Tetragonal EuNi4Cd2 from first principles

The starting structure is that of SrNi4Sn2 (I4/mcm), with Sr replaced by Eu, and Sn replaced by Cd.

VASP relaxed the atoms and the lattice in PBE+U, with PBE PAW potentials (Ni_pv, Cd, Eu), a 520 eV cutoff, Gaussian smearing of 0.1 eV, U = 6 eV on Eu f and 5×5×5 k-points along the computed cell's own vectors. The spins are collinear and spin–orbit coupling is left out, so no moment has an orbital part. An atom's moment is the part within a sphere round it, so the atoms' moments needn't add up to the cell's. In a test, a search of spin orders like the one below ended with antiparallel spins for three in four known antiferromagnets, and with parallel ones for seven in eight ferromagnets.

Computing times, on virtual CPUs of a shared Intel Xeon server
Method | k-points | Work | Runs | Total CPU time
PBE+U (VASP) | 5×5×5 | 1 cell of 14 atoms, relaxed | 8 | 14 h
A total includes any relaxation, mostly from another method's geometry, and further runs for band edges, spin states, other properties or references, whose cells and meshes can differ.

The PBE+U formation energy is against the pure elements, each relaxed by the same method, and has no fitted corrections. In a test on known compounds, such values lay typically 0.05 eV per atom from measured enthalpies, and over 0.18 in one case of ten. It doesn't show whether the crystal is stable against other compounds.

Property | Method and value
Net spin moment of the 14-atom cell | PBE+U gives 13.86 μB
Formation energy | PBE+U gives −0.044 eV/atom
Volume | PBE+U gives 17.54 Å³ per atom

In PBE+U the state given has parallel spins, and no gap or one of under 0.1 eV. Its spins started with sizes of 1.5 μB on Ni and 7 μB on Eu. The crystal was first relaxed from a start with the spin of Eu opposed to those of the 3d metals, and two other patterns of signs were then tried at that geometry. The first state is the one given. The nearest other had antiparallel spins that cancel, and lay 5 meV per atom of Eu above it. So small a difference leaves the true order open. The relaxation kept the symmetry of the atoms and their starting spins. Any distortions of under 0.02 Å were then averaged out.

The crystal is tetragonal (I4/mcm). Its 14-atom cell in fractional coordinates:
a, b, c = 6.833, 6.833, 6.833 Å; α, β, γ = 109.42°, 109.42°, 109.57°
Ni 0.9629 0.2234 0.5
Ni 0.2234 0.7234 0.2605
Ni 0.4629 0.9629 0.7395
Ni 0.7234 0.4629 0.5
Ni 0.2766 0.5371 0.5
Ni 0.7766 0.2766 0.7395
Ni 0.0371 0.7766 0.5
Ni 0.5371 0.0371 0.2605
Cd 0.6754 0.8246 0.5
Cd 0.1754 0.6754 0.8507
Cd 0.8246 0.3246 0.1493
Cd 0.3246 0.1754 0.5
Eu 0.25 0.25 0
Eu 0.75 0.75 0

Spin moments in μB, in the same order of atoms:
PBE+U: −0.06 −0.06 −0.06 −0.06 −0.06 −0.06 −0.06 −0.06 0.00 0.00 0.00 0.00 6.74 6.74